Relaxed structures: SnGe2N4

Biaxial strain was applied to SnGe2N4 in the (0001) plane. Positive strain is tensile. Indices refer to the conventional cell of the ordered crystal (R3m). On the cubic axes of the simpler crystal in which Ge and Sn aren't told apart, (0001) is of the type {111}. The atoms and the rest of the lattice relaxed, so that the only stress is the imposed one.

SnGe2N4 (R3m), relaxed in PBE (Quantum ESPRESSO):
{"group": "R3m", "cell": {"a": 6.068, "c": 15.038}, "sites": [["Ge", "3a", 0, 0, 0.4964], ["Ge", "9b", 0.1683, 0.3365, 0.7079], ["N", "3a", 0, 0, 0.1122], ["N", "3a", 0, 0, 0.6329], ["N", "9b", 0.0296, 0.5148, 0.635], ["N", "9b", 0.1734, 0.3468, 0.4512], ["Sn", "3a", 0, 0, 0.2517], ["Sn", "3a", 0, 0, 0.8745]]}

SnGe2N4 (R3m), +0.8% biaxial strain in the (0001) plane, relaxed in PBE (Quantum ESPRESSO):
{"group": "R3m", "cell": {"a": 6.116, "c": 14.991}, "sites": [["Ge", "3a", 0, 0, 0.4965], ["Ge", "9b", 0.1685, 0.337, 0.7079], ["N", "3a", 0, 0, 0.1124], ["N", "3a", 0, 0, 0.6328], ["N", "9b", 0.0301, 0.515, 0.6349], ["N", "9b", 0.1735, 0.3469, 0.4511], ["Sn", "3a", 0, 0, 0.2526], ["Sn", "3a", 0, 0, 0.8743]]}

SnGe2N4 (R3m), +1.6% biaxial strain in the (0001) plane, relaxed in PBE (Quantum ESPRESSO):
{"group": "R3m", "cell": {"a": 6.165, "c": 14.945}, "sites": [["Ge", "3a", 0, 0, 0.4965], ["Ge", "9b", 0.1687, 0.3374, 0.7079], ["N", "3a", 0, 0, 0.1125], ["N", "3a", 0, 0, 0.6327], ["N", "9b", 0.0306, 0.5153, 0.6348], ["N", "9b", 0.1736, 0.3472, 0.4509], ["Sn", "3a", 0, 0, 0.2534], ["Sn", "3a", 0, 0, 0.8741]]}

SnGe2N4 (R3m), +2.4% biaxial strain in the (0001) plane, relaxed in PBE (Quantum ESPRESSO):
{"group": "R3m", "cell": {"a": 6.214, "c": 14.901}, "sites": [["Ge", "3a", 0, 0, 0.4966], ["Ge", "9b", 0.1689, 0.3378, 0.7079], ["N", "3a", 0, 0, 0.1127], ["N", "3a", 0, 0, 0.6326], ["N", "9b", 0.0311, 0.5155, 0.6347], ["N", "9b", 0.1737, 0.3474, 0.4507], ["Sn", "3a", 0, 0, 0.2542], ["Sn", "3a", 0, 0, 0.8739]]}

SnGe2N4 (R3m), +2.4% biaxial strain in the (0001) plane, other dimensions held, relaxed in PBE (Quantum ESPRESSO):
{"group": "R3m", "cell": {"a": 6.214, "c": 15.038}, "sites": [["Ge", "3a", 0, 0, 0.4964], ["Ge", "9b", 0.1688, 0.3377, 0.7079], ["N", "3a", 0, 0, 0.1124], ["N", "3a", 0, 0, 0.633], ["N", "9b", 0.0311, 0.5156, 0.6347], ["N", "9b", 0.1739, 0.3478, 0.4509], ["Sn", "3a", 0, 0, 0.2536], ["Sn", "3a", 0, 0, 0.8741]]}
